Relaxed structures: Zr2AlN

In Zr2AlN, every Al atom was replaced by Si or In. Each began in the structure of Zr2AlN, and the atoms and the lattice relaxed within its symmetry.

Zr2AlN (R-3m), relaxed in LDA (GPAW):
{"group": "R-3m", "cell": {"a": 3.183, "c": 21.453}, "sites": [["Al", "3a", 0, 0, 0], ["N", "3b", 0, 0, 0.5], ["Zr", "6c", 0, 0, 0.2253]]}

Zr2AlN (R-3m), relaxed in MS0 (VASP):
{"group": "R-3m", "cell": {"a": 3.238, "c": 21.708}, "sites": [["Al", "3a", 0, 0, 0], ["N", "3b", 0, 0, 0.5], ["Zr", "6c", 0, 0, 0.2256]]}

Zr2SiN (R-3m), unstable to distortion according to a learned potential, relaxed in PBEsol (VASP):
{"group": "R-3m", "cell": {"a": 3.247, "c": 20.104}, "sites": [["N", "3b", 0, 0, 0.5], ["Si", "3a", 0, 0, 0], ["Zr", "6c", 0, 0, 0.2285]]}

Zr2SiN (R-3m), unstable to distortion according to a learned potential, relaxed in LDA (GPAW):
{"group": "R-3m", "cell": {"a": 3.216, "c": 19.979}, "sites": [["N", "3b", 0, 0, 0.5], ["Si", "3a", 0, 0, 0], ["Zr", "6c", 0, 0, 0.2283]]}

Zr2SiN (R-3m), unstable to distortion according to a learned potential, relaxed in MS0 (VASP):
{"group": "R-3m", "cell": {"a": 3.274, "c": 20.164}, "sites": [["N", "3b", 0, 0, 0.5], ["Si", "3a", 0, 0, 0], ["Zr", "6c", 0, 0, 0.2284]]}

Zr2InN (R-3m), relaxed in LDA (GPAW):
{"group": "R-3m", "cell": {"a": 3.225, "c": 22.035}, "sites": [["In", "3a", 0, 0, 0], ["N", "3b", 0, 0, 0.5], ["Zr", "6c", 0, 0, 0.2225]]}

Zr2InN (R-3m), relaxed in MS0 (VASP):
{"group": "R-3m", "cell": {"a": 3.274, "c": 22.435}, "sites": [["In", "3a", 0, 0, 0], ["N", "3b", 0, 0, 0.5], ["Zr", "6c", 0, 0, 0.2227]]}

Zr2SiN (R-3m), held on the lattice of Zr2AlN, relaxed in r2SCAN (VASP):
{"group": "R-3m", "cell": {"a": 3.234, "c": 21.738}, "sites": [["N", "3b", 0, 0, 0.5], ["Si", "3a", 0, 0, 0], ["Zr", "6c", 0, 0, 0.2271]]}

Zr2SiN (R-3m), held on the lattice of Zr2AlN, relaxed in PBEsol (VASP):
{"group": "R-3m", "cell": {"a": 3.211, "c": 21.651}, "sites": [["N", "3b", 0, 0, 0.5], ["Si", "3a", 0, 0, 0], ["Zr", "6c", 0, 0, 0.2268]]}

Zr2SiN (R-3m), held on the lattice of Zr2AlN, relaxed in LDA (GPAW):
{"group": "R-3m", "cell": {"a": 3.183, "c": 21.453}, "sites": [["N", "3b", 0, 0, 0.5], ["Si", "3a", 0, 0, 0], ["Zr", "6c", 0, 0, 0.2266]]}

Zr2SiN (R-3m), held on the lattice of Zr2AlN, relaxed in MS0 (VASP):
{"group": "R-3m", "cell": {"a": 3.238, "c": 21.708}, "sites": [["N", "3b", 0, 0, 0.5], ["Si", "3a", 0, 0, 0], ["Zr", "6c", 0, 0, 0.2269]]}
